Relaxed structures from a DFT study of interstitial W in TiO2 (P42/mnm)

They can include metastable forms and reference structures, such as a clean host or a free molecule. Learned potentials proposed many of the starting structures, and made any amorphous part.

A periodic cell (O128Ti64W, charge +1, atomic moments summing to 0.9 μB), relaxed in r2SCAN:
193
Lattice="-9.1927 -9.1927 0 9.1927 -9.1927 0 0 -9.1927 11.8124" pbc="T T T"
O 1.086 -16.739 0
O -1.374 -15.207 0.002
Ti 0.044 -13.811 0.001
O -3.222 -12.372 0
O 1.392 -12.378 0.002
O 5.978 -12.4 0.002
O -5.694 -10.832 0.002
O -1.401 -10.593 0.003
O 3.208 -10.599 0.002
O 7.758 -10.607 0.003
Ti -4.222 -9.329 0.001
W -6.893 -9.184 0.002
Ti -0.005 -9.188 0
Ti 4.601 -9.198 0.003
Ti 8.818 -9.059 0.002
O -3.16 -7.781 0
O 1.388 -7.786 0.001
O 5.998 -7.793 0
O -5.975 -6.028 0.003
O -1.381 -5.987 0.001
O 3.205 -6.008 0.001
Ti -4.609 -4.615 0.007
Ti 4.556 -4.576 0.003
O 1.377 -3.16 0
O -8.22 -9.956 1.383
O -5.567 -8.428 1.389
Ti 2.268 -16.052 1.488
Ti -2.346 -16.022 1.484
O -3.697 -14.672 1.469
O 0.927 -14.621 1.511
O -5.525 -12.956 1.51
O -0.902 -12.906 1.467
O 3.681 -12.905 1.481
Ti -6.872 -11.53 1.493
Ti -2.239 -11.547 1.488
Ti 2.303 -11.485 1.481
Ti 6.865 -11.538 1.499
O 0.906 -10.088 1.471
O 5.5 -10.09 1.486
O -0.909 -8.295 1.484
O 3.692 -8.3 1.472
Ti -2.262 -6.858 1.497
Ti 2.298 -6.897 1.477
O -3.685 -5.485 1.477
O 0.918 -5.48 1.477
O -0.912 -3.708 1.476
O -1.01 -17.496 1.569
O -3.588 -10.085 1.57
O 7.833 -10.624 2.938
Ti 0.006 -9.201 2.941
Ti 4.604 -9.185 2.94
O -3.235 -7.765 2.939
Ti 0.019 -4.589 2.95
Ti 0 -18.395 3.007
O -3.233 -16.955 2.969
O 1.384 -16.987 2.954
O -1.404 -15.176 2.959
O 3.214 -15.203 2.97
Ti -4.597 -13.794 2.982
Ti 0.001 -13.78 2.98
Ti 4.582 -13.808 2.952
O -7.811 -12.375 2.969
O -3.193 -12.402 2.958
O 1.384 -12.367 2.963
O 5.983 -12.386 2.964
O -5.983 -10.593 2.953
O -1.362 -10.624 2.968
O 3.204 -10.592 2.953
Ti -4.597 -9.182 3.005
O 1.394 -7.793 2.952
O -1.386 -6 2.962
O 3.212 -6.017 2.962
O 0.901 -19.282 4.443
O -0.899 -17.489 4.423
O 3.693 -17.489 4.443
Ti -2.302 -16.082 4.429
Ti 2.291 -16.085 4.438
O 0.9 -14.686 4.432
O 5.502 -14.685 4.433
O -5.498 -12.89 4.433
O 3.692 -12.891 4.427
O 8.291 -12.896 4.431
Ti -6.885 -11.49 4.441
Ti -2.299 -11.498 4.431
Ti 2.303 -11.493 4.426
Ti 6.91 -11.49 4.439
O -3.699 -10.093 4.424
O 0.91 -10.08 4.435
O 5.513 -10.085 4.42
O -0.912 -8.303 4.419
O 3.688 -8.304 4.436
Ti -2.309 -6.902 4.438
Ti 2.3 -6.896 4.427
O 0.907 -5.494 4.425
O -3.694 -14.689 4.452
O -0.903 -12.889 4.451
O -1.399 -19.779 5.907
Ti 0.002 -18.378 5.941
Ti 4.596 -18.392 5.936
O -3.197 -16.992 5.907
O 1.387 -16.984 5.909
O -5.996 -15.19 5.909
O -1.396 -15.194 5.915
O 3.196 -15.189 5.906
Ti -4.596 -13.789 5.924
Ti -0.003 -13.792 5.922
Ti 4.6 -13.786 5.892
O -7.792 -12.389 5.906
O -3.2 -12.383 5.916
O 1.401 -12.389 5.909
O 5.994 -12.384 5.9
O -5.985 -10.594 5.91
O -1.399 -10.586 5.909
O 3.21 -10.595 5.907
Ti 0.002 -9.186 5.879
Ti 4.596 -9.2 5.875
O -3.196 -7.8 5.906
O 1.389 -7.792 5.906
O -1.395 -6.003 5.9
Ti 0.001 -4.597 5.892
O -0.901 -22.081 7.363
Ti -2.294 -20.689 7.385
Ti 2.296 -20.683 7.389
O -3.697 -19.283 7.391
O 0.91 -19.275 7.379
O -5.497 -17.489 7.372
O -0.917 -17.494 7.394
O 3.687 -17.498 7.38
Ti -6.903 -16.087 7.377
Ti -2.313 -16.089 7.375
Ti 2.294 -16.086 7.387
Ti 6.897 -16.081 7.384
O -8.29 -14.687 7.382
O -3.693 -14.683 7.383
O 0.905 -14.687 7.388
O 5.5 -14.689 7.364
O -5.502 -12.892 7.389
O -0.904 -12.893 7.383
O 3.697 -12.892 7.383
Ti -2.286 -11.484 7.378
Ti 2.306 -11.493 7.373
O -3.683 -10.083 7.396
O 0.904 -10.091 7.372
O -0.897 -8.294 7.391
Ti 0.001 -22.977 8.834
O -1.363 -19.816 8.846
Ti -4.597 -18.377 8.809
O 5.96 -16.954 8.847
O -5.977 -15.203 8.844
Ti 4.596 -13.8 8.834
O 1.384 -12.376 8.845
Ti 0.004 -9.202 8.81
O -3.191 -21.596 8.856
O 1.385 -21.561 8.853
O 3.203 -19.785 8.863
Ti -0.006 -18.393 8.874
Ti 4.591 -18.377 8.873
O -7.806 -16.986 8.861
O -3.235 -16.956 8.876
O 1.393 -16.986 8.862
O -1.386 -15.193 8.851
O 3.213 -15.21 8.853
O 7.79 -15.177 8.857
Ti -4.616 -13.799 8.866
Ti 0.012 -13.775 8.863
O -3.21 -12.386 8.853
O -1.36 -10.622 8.877
O 3.212 -10.593 8.862
O -3.587 -19.277 10.246
O 8.184 -17.497 10.245
O 0.929 -23.812 10.304
O -0.898 -22.098 10.346
O 3.68 -22.098 10.338
Ti -2.249 -20.75 10.33
Ti 2.299 -20.681 10.338
O 0.904 -19.278 10.343
O 5.506 -19.283 10.331
O -0.903 -17.489 10.329
O 3.692 -17.491 10.344
Ti -6.917 -16.051 10.326
Ti 2.295 -16.093 10.334
Ti -2.271 -16.042 10.316
Ti 6.837 -16.033 10.327
O -3.684 -14.68 10.339
O 0.916 -14.672 10.335
O 5.498 -14.673 10.347
O 3.67 -12.956 10.305
O -0.911 -12.902 10.338
Ti -2.334 -11.528 10.317
Ti 2.327 -11.535 10.32
O -5.565 -17.621 10.43
O 0.976 -9.956 10.429
Ti 0.011 -13.771 11.808

A periodic cell (O128Ti64W, charge +3, atomic moments summing to 0.9 μB), relaxed in r2SCAN:
193
Lattice="-9.1927 -9.1927 0 9.1927 -9.1927 0 0 -9.1927 11.8124" pbc="T T T"
O 1.193 -16.734 -0.001
O -1.361 -15.201 0.001
Ti 4.618 -13.758 0.002
O 1.383 -12.371 0
O 5.999 -12.38 0
O -5.788 -10.843 0
O -1.421 -10.589 0.002
O 3.207 -10.591 -0.001
W -6.895 -9.192 0
Ti -0.015 -9.187 0
Ti 4.611 -9.197 0
Ti 8.889 -9.061 0.002
O -3.205 -7.787 -0.001
O 1.389 -7.793 0
O -5.962 -6.006 0.002
O -1.403 -6.004 0
O 3.213 -6.013 0
Ti 4.612 -4.636 0.003
O -1.391 -1.405 0
O -8.131 -9.985 1.373
O -5.663 -8.401 1.372
Ti -2.315 -16.045 1.479
Ti 2.28 -15.892 1.543
O -3.679 -14.687 1.473
O 0.918 -14.597 1.502
O -5.517 -12.981 1.5
O -0.919 -12.892 1.474
O 3.687 -12.891 1.478
Ti -6.88 -11.68 1.536
Ti -2.268 -11.522 1.488
Ti 2.299 -11.475 1.47
Ti 6.905 -11.505 1.499
O 0.895 -10.087 1.47
O 5.513 -10.087 1.482
O -0.922 -8.296 1.482
O 3.701 -8.299 1.47
Ti -2.303 -6.881 1.493
Ti 2.301 -6.904 1.471
O -3.682 -5.474 1.475
O 0.909 -5.493 1.475
O -0.914 -3.716 1.475
O -0.959 -17.495 1.557
O -3.638 -10.082 1.554
O 1.39 -16.95 2.933
Ti 4.626 -13.758 2.945
O -5.989 -10.628 2.932
O 3.202 -10.589 2.948
O 7.859 -10.61 2.936
Ti -0.005 -9.193 2.933
Ti 4.613 -9.187 2.931
O -3.263 -7.775 2.934
O 1.394 -7.795 2.948
Ti -0.023 -4.632 2.944
Ti 0.033 -18.364 3.024
O -3.213 -16.964 2.964
O -1.395 -15.175 2.958
O 3.219 -15.171 2.983
Ti -4.577 -13.813 3.001
Ti -0.019 -13.758 3.001
O -7.814 -12.407 2.983
O -3.202 -12.402 2.958
O 1.382 -12.367 2.957
O 5.999 -12.368 2.956
O -1.383 -10.613 2.963
Ti -4.626 -9.211 3.021
O -1.402 -6.016 2.956
O 3.214 -6.017 2.958
O 0.923 -19.273 4.441
O -0.884 -17.49 4.416
O 3.673 -17.496 4.438
Ti -2.293 -16.079 4.423
O 0.895 -14.68 4.43
O 5.503 -14.678 4.426
O -5.492 -12.897 4.429
O 3.699 -12.881 4.421
O 8.288 -12.901 4.426
Ti -2.307 -11.501 4.429
Ti 2.296 -11.493 4.406
Ti 6.928 -11.475 4.441
O -3.714 -10.088 4.414
O 0.907 -10.082 4.429
O 5.515 -10.084 4.42
O -0.916 -8.302 4.42
O 3.689 -8.302 4.429
Ti -2.327 -6.912 4.437
Ti 2.304 -6.894 4.411
O 0.898 -5.502 4.421
Ti 2.281 -16.09 4.473
O -3.688 -14.693 4.454
O -0.909 -12.885 4.454
Ti -6.873 -11.483 4.467
O -1.397 -19.774 5.91
O -3.199 -16.997 5.902
O 1.387 -16.98 5.913
O -5.997 -15.188 5.907
O -1.4 -15.201 5.918
O 3.196 -15.188 5.906
Ti -4.601 -13.781 5.936
Ti 0 -13.802 5.936
Ti 4.596 -13.775 5.876
O -7.792 -12.389 5.905
O -3.198 -12.376 5.918
O 1.4 -12.389 5.906
O 5.996 -12.376 5.894
O -5.983 -10.597 5.913
O -1.398 -10.581 5.903
O 3.21 -10.598 5.9
Ti 0.002 -9.196 5.861
Ti 4.594 -9.191 5.857
O -3.198 -7.803 5.909
O 1.386 -7.787 5.9
O -1.398 -6.009 5.894
Ti 0.006 -4.604 5.876
Ti 0.002 -18.387 5.955
Ti 4.594 -18.382 5.95
Ti -6.915 -16.093 7.345
Ti 2.315 -11.488 7.338
O -0.908 -22.077 7.359
Ti -2.304 -20.691 7.388
Ti 2.293 -20.684 7.401
O -3.712 -19.279 7.396
O 0.907 -19.276 7.383
O -5.519 -17.496 7.372
O -0.92 -17.494 7.392
O 3.69 -17.495 7.383
Ti -2.332 -16.103 7.371
Ti 2.3 -16.084 7.406
Ti 6.904 -16.076 7.383
O -8.297 -14.68 7.383
O -3.692 -14.677 7.386
O 0.897 -14.696 7.391
O 5.505 -14.692 7.358
O -5.494 -12.882 7.391
O -0.907 -12.898 7.386
O 3.701 -12.898 7.382
Ti -2.269 -11.472 7.375
O -3.68 -10.082 7.392
O 0.924 -10.082 7.373
O -0.882 -8.297 7.398
Ti -0.019 -22.956 8.811
O -1.384 -19.806 8.848
Ti -4.631 -18.407 8.788
O 5.981 -16.965 8.849
O -5.974 -15.17 8.829
Ti 4.615 -13.819 8.811
O 1.377 -12.407 8.829
Ti 0.032 -9.172 8.791
O -3.201 -21.595 8.854
O 1.383 -21.56 8.854
O 3.202 -19.782 8.864
Ti -0.017 -18.39 8.881
Ti 4.601 -18.383 8.879
O -3.263 -16.967 8.877
O 1.394 -16.988 8.864
O -7.8 -16.95 8.88
O -1.403 -15.21 8.855
O 3.214 -15.21 8.855
O 7.799 -15.175 8.854
Ti -4.572 -13.752 8.868
Ti -0.031 -13.819 8.867
O -3.194 -12.368 8.856
O -1.334 -10.609 8.877
O 3.206 -10.627 8.878
O 0.921 -23.789 10.312
O -0.918 -22.083 10.339
O 3.686 -22.084 10.336
Ti -2.281 -20.726 10.332
Ti 2.295 -20.672 10.34
O -3.637 -19.275 10.255
O 0.894 -19.278 10.341
O 5.518 -19.28 10.331
O -0.916 -17.49 10.33
O 3.702 -17.489 10.342
O 8.235 -17.496 10.257
Ti -2.31 -16.072 10.312
Ti 2.296 -16.102 10.342
Ti 6.866 -16.055 10.323
Ti -6.908 -15.896 10.276
O -3.682 -14.669 10.336
O 0.909 -14.685 10.334
O 5.515 -14.686 10.338
O 3.678 -12.98 10.311
O -0.915 -12.91 10.336
Ti 2.317 -11.687 10.27
Ti -2.293 -11.501 10.318
O -5.658 -17.592 10.439
O 1.067 -9.984 10.44
Ti -0.014 -22.942 11.809
O -3.235 -21.569 11.811
Ti -4.292 -18.516 11.809
O 6.017 -16.989 11.811
Ti -0.023 -13.818 11.809
O 1.366 -12.379 11.81

A periodic cell (O128Ti64W, charge +5, atomic moments summing to 0.9 μB), relaxed in r2SCAN:
193
Lattice="-9.1927 -9.1927 0 9.1927 -9.1927 0 0 -9.1927 11.8124" pbc="T T T"
Ti 4.567 -13.764 0
O -1.273 -10.754 0
W -4.88 -9.101 -0.001
O 1.405 -7.765 -0.001
O 5.981 -7.789 -0.001
O -3.378 -7.616 0
O -1.385 -5.997 0
O 3.193 -6 0
Ti 0.013 -4.562 0.001
Ti 0.004 -0.005 0
O -3.587 -9.999 1.345
O -1.058 -8.418 1.34
O -0.896 -17.485 1.469
Ti -2.302 -16.092 1.466
Ti 2.203 -15.984 1.478
O -3.697 -14.683 1.483
O 0.886 -14.668 1.465
O -5.52 -12.905 1.473
O -0.93 -12.949 1.501
O 3.677 -12.894 1.47
Ti -2.317 -11.698 1.546
Ti -6.931 -11.548 1.545
Ti 2.341 -11.515 1.486
Ti 6.886 -11.473 1.463
O -8.277 -10.091 1.472
O 0.936 -10.086 1.545
O 5.482 -10.09 1.461
O -5.538 -8.312 1.505
O 3.673 -8.289 1.477
Ti 2.309 -6.854 1.517
O 0.91 -5.47 1.473
O -3.688 -5.433 1.492
O -0.909 -3.699 1.478
Ti -2.302 -6.685 1.557
Ti 0.009 -18.381 2.929
O -3.204 -16.988 2.947
O 1.394 -16.971 2.948
O 3.196 -15.184 2.942
O 1.384 -12.403 2.948
O 5.974 -12.376 2.949
O -5.943 -10.602 2.925
O -1.426 -10.621 2.931
O 7.792 -10.59 2.945
Ti 4.598 -9.193 2.907
O -3.204 -7.769 2.923
O 1.33 -7.771 2.931
Ti 0.012 -4.567 2.941
O -1.388 -15.198 2.952
Ti -4.628 -13.824 2.951
Ti 0.01 -13.809 3.025
Ti 4.574 -13.756 3.011
O -7.798 -12.375 2.975
O -3.245 -12.391 2.983
O 3.199 -10.61 2.957
Ti -0.073 -9.208 3.005
O -1.369 -5.993 2.982
O 3.184 -6.007 2.97
Ti -4.526 -9.198 3.088
O 0.913 -19.275 4.421
O -0.907 -17.492 4.427
O 3.714 -17.494 4.415
Ti -2.288 -16.084 4.399
Ti 2.314 -16.085 4.416
O -3.702 -14.692 4.422
O 0.904 -14.693 4.445
O 5.486 -14.685 4.423
O -5.509 -12.893 4.433
O -0.905 -12.896 4.43
O 3.674 -12.89 4.443
O 8.287 -12.889 4.42
Ti 2.256 -11.499 4.413
Ti 6.885 -11.494 4.393
O 0.862 -10.091 4.403
O 5.493 -10.082 4.42
O -0.934 -8.303 4.436
O 3.673 -8.3 4.407
Ti 2.24 -6.932 4.444
O 0.9 -5.489 4.425
Ti -6.849 -11.453 4.471
Ti -2.266 -11.498 4.482
O -3.676 -10.085 4.457
Ti -2.328 -6.902 4.493
Ti 4.58 -9.181 5.813
O 1.39 -21.567 5.895
O -1.395 -19.792 5.893
O 3.193 -19.766 5.922
Ti -0.004 -18.389 5.859
O -3.218 -16.981 5.893
O 1.391 -17 5.894
O 5.975 -16.98 5.916
O -6 -15.207 5.898
O -1.408 -15.188 5.907
O 3.192 -15.205 5.91
O 7.787 -15.189 5.903
Ti -4.604 -13.802 5.874
Ti -0.002 -13.79 5.949
Ti 4.581 -13.802 5.936
O -3.202 -12.391 5.909
O 1.388 -12.373 5.912
O 5.99 -12.391 5.897
O -1.396 -10.6 5.915
O 3.191 -10.574 5.888
Ti -0.005 -9.196 5.949
O 1.392 -7.81 5.914
Ti 0.009 -4.589 5.858
Ti 4.582 -18.369 5.995
Ti -2.274 -20.696 7.316
Ti -2.338 -16.103 7.325
Ti 2.34 -11.447 7.343
O -0.904 -22.09 7.377
Ti 2.266 -20.681 7.403
O -3.676 -19.28 7.353
O 0.863 -19.283 7.405
O -5.477 -17.495 7.394
O -0.934 -17.496 7.372
O 3.671 -17.49 7.399
Ti -6.872 -16.08 7.385
Ti 2.238 -16.117 7.359
Ti 6.897 -16.085 7.414
O -8.287 -14.694 7.364
O -3.708 -14.685 7.388
O 0.899 -14.68 7.383
O 5.489 -14.691 7.386
O -5.519 -12.889 7.364
O -0.908 -12.887 7.389
O 3.681 -12.893 7.377
Ti -2.323 -11.488 7.407
O -3.7 -10.082 7.387
O 0.91 -10.084 7.388
O -0.908 -8.299 7.381
Ti -4.531 -18.397 8.722
Ti 0 -23.011 8.778
O -3.245 -21.585 8.823
Ti -0.081 -18.41 8.802
O -1.37 -15.183 8.827
O 3.183 -15.2 8.839
Ti -4.629 -13.756 8.8
O 1.393 -12.374 8.835
O 1.383 -21.598 8.858
O -1.426 -19.815 8.876
O 3.197 -19.802 8.852
Ti 4.567 -18.391 8.903
O -7.8 -16.973 8.859
O -3.203 -16.96 8.887
O 1.33 -16.963 8.879
O 5.987 -16.988 8.86
O -5.998 -15.186 8.866
O 7.803 -15.199 8.857
Ti 4.557 -13.824 8.86
Ti 0.001 -13.746 8.86
O -3.222 -12.374 8.858
O -1.403 -10.591 8.863
O 3.249 -10.601 8.882
Ti -0.008 -9.195 8.877
O 0.885 -23.861 10.342
O -0.929 -22.141 10.305
O 3.676 -22.086 10.34
Ti -2.317 -20.891 10.258
Ti 2.311 -20.735 10.334
O 0.936 -19.28 10.263
O 5.479 -19.281 10.347
O -5.536 -17.506 10.305
O 3.672 -17.482 10.334
O 8.294 -17.487 10.34
Ti 6.88 -16.104 10.34
Ti -7.006 -15.999 10.319
Ti 2.283 -16.038 10.286
Ti -2.301 -15.868 10.254
O 0.909 -14.662 10.334
O 5.493 -14.684 10.326
O -3.689 -14.623 10.316
O -0.913 -12.891 10.329
O 3.672 -12.904 10.336
Ti -2.313 -11.478 10.341
Ti 2.249 -11.545 10.27
O 0.914 -10.091 10.335
O -3.584 -19.193 10.463
O -1.058 -17.61 10.469
O -1.399 -24.38 11.809
Ti -0.034 -22.963 11.809
O -3.229 -21.587 11.809
O 1.357 -21.57 11.808
O 5.979 -21.574 11.81
O -5.985 -19.779 11.811
O 3.157 -19.768 11.809
Ti 0.38 -18.46 11.81
Ti -2.268 -18.373 11.807
Ti 4.569 -18.363 11.807
O -7.778 -16.987 11.81
O -5.981 -15.202 11.811
Ti 4.556 -13.828 11.808
O 1.398 -12.374 11.809
O -1.397 -10.593 11.809

A periodic cell (O52Ti26W, charge +6), relaxed in r2SCAN:
79
Lattice="9.1927 0 -2.9531 0 4.5963 -8.8593 4.5963 9.1927 0" pbc="T T T"
Ti 7.005 6.904 -10.364
O 10.079 8.34 -10.37
O 8.249 10.08 -10.411
O 8.272 5.473 -10.28
Ti 11.498 11.572 -10.346
O 10.131 12.95 -10.297
Ti 4.407 9.191 -8.954
O 7.807 7.825 -8.878
Ti 9.101 9.29 -8.927
O 5.911 10.65 -8.889
O 10.482 10.663 -8.899
Ti 9.224 4.538 -8.835
Ti 0.036 4.583 -8.813
Ti 4.72 4.675 -8.8
O 1.344 6.006 -8.826
O 5.955 6.095 -8.833
O 10.521 6.051 -8.811
O 3.206 7.738 -8.835
O 7.838 12.347 -8.816
O 12.403 12.347 -8.81
Ti 6.762 7.215 -7.467
Ti 11.393 11.317 -7.452
O 3.616 5.438 -7.377
Ti 11.422 7.11 -7.402
O 5.418 8.412 -7.415
O 10.102 8.416 -7.417
O 3.583 10.094 -7.42
O 8.209 10.051 -7.391
O 12.786 10.055 -7.367
Ti 6.851 11.442 -7.442
O 0.902 3.722 -7.32
O 8.087 5.464 -7.322
Ti 2.226 6.896 -7.338
O 5.721 3.888 -7.197
Ti 4.453 9.298 -5.952
O 7.859 3.037 -5.887
O 3.213 3.076 -5.898
W 7.235 4.739 -5.916
O 5.884 6.104 -5.885
O 10.485 6.229 -5.904
O 3.214 7.772 -5.93
O 7.776 7.816 -5.918
Ti 9.155 9.209 -5.924
O 5.895 10.6 -5.931
O 10.486 10.647 -5.895
Ti 4.218 4.568 -5.85
O 5.702 3.893 -4.575
Ti 2.236 2.053 -4.451
O 8.075 5.464 -4.486
O 5.469 8.412 -4.453
Ti 6.846 2.088 -4.354
O 1.046 3.724 -4.421
O 10.265 3.749 -4.439
Ti 11.473 7.047 -4.404
Ti 6.843 7.225 -4.356
O 10.132 8.4 -4.414
O 8.245 10.021 -4.404
O 12.826 10.03 -4.386
O 3.465 5.344 -4.292
O 3.222 3.117 -2.965
O 7.81 3.153 -3
Ti 1.885 4.497 -2.975
Ti 4.866 4.649 -2.965
Ti 9.29 4.59 -2.987
O 5.94 6.127 -2.972
O 10.518 6.074 -2.991
O 3.241 7.798 -2.959
O 1.355 1.387 -2.914
O 5.911 1.467 -2.895
O 7.824 7.827 -2.912
O 12.426 7.785 -2.936
Ti 4.569 9.18 -2.899
Ti 9.214 9.172 -2.906
O 3.496 5.385 -1.62
O 5.515 3.781 -1.464
O 5.513 8.346 -1.455
O 3.716 0.856 -1.404
Ti 2.337 2.119 -1.409
Ti 6.914 6.926 -1.394

A periodic cell (O128Ti64W, charge +6), relaxed in r2SCAN:
193
Lattice="-9.1927 -9.1927 0 9.1927 -9.1927 0 0 -9.1927 11.8124" pbc="T T T"
O 3.208 -10.611 0.006
Ti 0.003 -9.185 0.001
Ti 4.622 -9.204 0.044
O 1.403 -7.776 0.016
O 5.995 -7.772 0.001
O -1.383 -5.985 0.009
Ti -4.575 -4.6 0.019
O 1.394 -3.2 0.001
O -1.389 -1.417 0.01
Ti -0.007 -4.579 0.054
Ti 2.307 -16.124 1.414
Ti -2.241 -16.047 1.414
Ti -2.243 -11.512 1.411
Ti 2.245 -11.502 1.435
O -5.503 -8.309 1.449
O -0.91 -17.506 1.473
O -3.649 -14.655 1.476
O 0.917 -14.684 1.486
O -5.459 -12.892 1.494
O -0.894 -12.913 1.504
O 3.659 -12.91 1.474
Ti -6.875 -11.487 1.486
Ti 6.845 -11.532 1.499
O -8.285 -10.105 1.459
O -3.68 -10.086 1.459
O 0.911 -10.065 1.481
O 5.508 -10.089 1.484
O -0.904 -8.275 1.46
O 3.691 -8.301 1.475
Ti -2.351 -6.884 1.497
Ti 2.362 -6.835 1.481
O -3.72 -5.479 1.497
O 0.923 -5.478 1.472
O -0.914 -3.709 1.476
Ti -0.025 -18.466 2.898
O -3.247 -16.962 2.909
O 1.36 -17.02 2.903
O 3.203 -15.256 2.938
Ti 0.064 -13.851 2.889
Ti -4.505 -13.705 2.892
O -7.787 -12.389 2.946
O -5.979 -10.596 2.948
O -1.353 -10.551 2.906
O 3.228 -10.618 2.931
O 7.793 -10.633 2.94
Ti -4.601 -9.21 2.854
Ti 0.024 -9.087 2.91
O -3.214 -7.785 2.947
O 1.406 -7.746 2.935
O -1.4 -5.995 2.95
O -1.345 -15.241 2.984
Ti 4.448 -13.815 2.963
O 5.93 -12.381 2.974
O -3.185 -12.313 2.967
O 1.341 -12.349 2.98
Ti 4.559 -9.21 2.957
O 3.278 -6.001 2.981
Ti 0.002 -4.611 2.973
Ti -2.323 -16.298 4.325
Ti 2.255 -16.292 4.348
Ti -2.304 -11.199 4.328
O 0.906 -19.303 4.415
O -0.928 -17.566 4.412
O 3.681 -17.514 4.404
O 1.054 -14.66 4.426
O 5.486 -14.668 4.397
O -5.488 -12.909 4.398
O 8.285 -12.895 4.426
Ti -6.921 -11.479 4.423
Ti 6.884 -11.504 4.4
Ti 2.268 -11.333 4.382
O 5.526 -10.064 4.418
O -3.697 -10.025 4.425
O 0.924 -10.003 4.41
O -0.918 -8.276 4.42
O 3.676 -8.315 4.424
Ti -2.3 -6.894 4.421
Ti 2.31 -6.902 4.389
O 0.917 -5.491 4.427
O 3.479 -13.023 4.54
O -1.07 -12.942 4.486
O -3.402 -14.526 4.598
O -1.397 -19.82 5.899
Ti -0.024 -18.47 5.897
Ti 4.544 -18.322 5.9
O -3.226 -16.969 5.901
O 1.368 -17.036 5.898
O 5.961 -16.958 5.9
O -1.251 -15.381 5.905
O 3.194 -15.261 5.899
O -5.95 -15.223 5.898
O 7.779 -15.175 5.898
Ti 1.861 -13.891 5.896
Ti -4.833 -13.775 5.896
Ti 4.768 -13.815 5.896
W -1.909 -13.706 5.898
O -7.771 -12.403 5.899
O 5.954 -12.374 5.898
O -3.234 -12.301 5.904
O 1.295 -12.168 5.902
O -5.971 -10.598 5.899
O -1.379 -10.557 5.899
O 3.244 -10.593 5.901
Ti 4.61 -9.214 5.898
Ti 0.021 -9.107 5.9
O 1.396 -7.76 5.899
Ti 0.002 -4.597 5.898
O -3.411 -14.524 7.222
O 3.481 -13.021 7.263
O -1.074 -12.945 7.319
O -0.906 -22.087 7.372
Ti -2.301 -20.696 7.397
Ti 2.291 -20.664 7.374
O -3.666 -19.257 7.381
O 0.91 -19.305 7.381
O -0.926 -17.571 7.387
O -5.515 -17.507 7.378
O 3.681 -17.512 7.393
Ti 2.252 -16.29 7.443
Ti -6.881 -16.1 7.406
Ti 6.911 -16.079 7.373
O -8.274 -14.683 7.369
O 1.055 -14.659 7.37
O 5.486 -14.669 7.399
O -5.484 -12.912 7.399
Ti 2.28 -11.337 7.419
O -3.697 -10.022 7.374
O 0.926 -10.005 7.389
O -0.916 -8.277 7.379
Ti -2.313 -16.309 7.475
Ti -2.304 -11.195 7.469
Ti 0.023 -22.982 8.82
O -3.26 -21.573 8.825
O 3.217 -19.786 8.85
Ti -4.625 -18.404 8.843
O -5.913 -15.199 8.817
O -1.344 -15.246 8.818
O 7.796 -15.188 8.848
Ti 4.459 -13.818 8.831
O 1.34 -12.351 8.82
O -3.186 -12.309 8.834
O 1.41 -21.58 8.854
O -1.398 -19.826 8.859
Ti -0.01 -18.477 8.903
Ti 4.601 -18.381 8.947
O -3.243 -16.966 8.895
O 1.362 -17.019 8.893
O 5.982 -16.975 8.85
O -7.786 -16.941 8.863
O 3.204 -15.255 8.859
Ti 0.074 -13.837 8.909
Ti -4.475 -13.713 8.892
O -1.353 -10.553 8.894
O 3.229 -10.618 8.871
Ti 0.033 -9.103 8.888
O 0.925 -23.863 10.328
O -0.911 -22.094 10.324
O 3.738 -22.087 10.302
Ti -2.345 -20.727 10.299
Ti 2.346 -20.691 10.313
O -3.684 -19.284 10.318
O 0.911 -19.298 10.344
O 5.516 -19.275 10.34
O -5.5 -17.496 10.325
O -0.906 -17.508 10.327
O 8.29 -17.47 10.339
Ti 6.857 -16.076 10.297
Ti -6.821 -16.026 10.305
O -3.645 -14.656 10.327
O 0.917 -14.681 10.314
O 5.477 -14.673 10.303
O -0.893 -12.913 10.299
O 3.661 -12.908 10.325
O 0.911 -10.068 10.322
O 3.69 -17.497 10.352
Ti 2.306 -16.12 10.38
Ti -2.222 -16.045 10.375
Ti -2.242 -11.504 10.394
Ti 2.259 -11.498 10.373
Ti -0.003 -22.963 11.745
Ti 0.006 -27.556 11.796
O -1.384 -24.37 11.793
O -3.199 -21.587 11.806
O 1.396 -21.586 11.799
O -5.989 -19.804 11.797
O -1.389 -19.802 11.793
Ti -4.56 -18.389 11.757
O -7.79 -16.971 11.783
O -3.198 -16.966 11.798
O -5.974 -15.183 11.807
O 3.218 -15.182 11.805
Ti 4.619 -13.796 11.767
O -3.199 -12.393 11.806
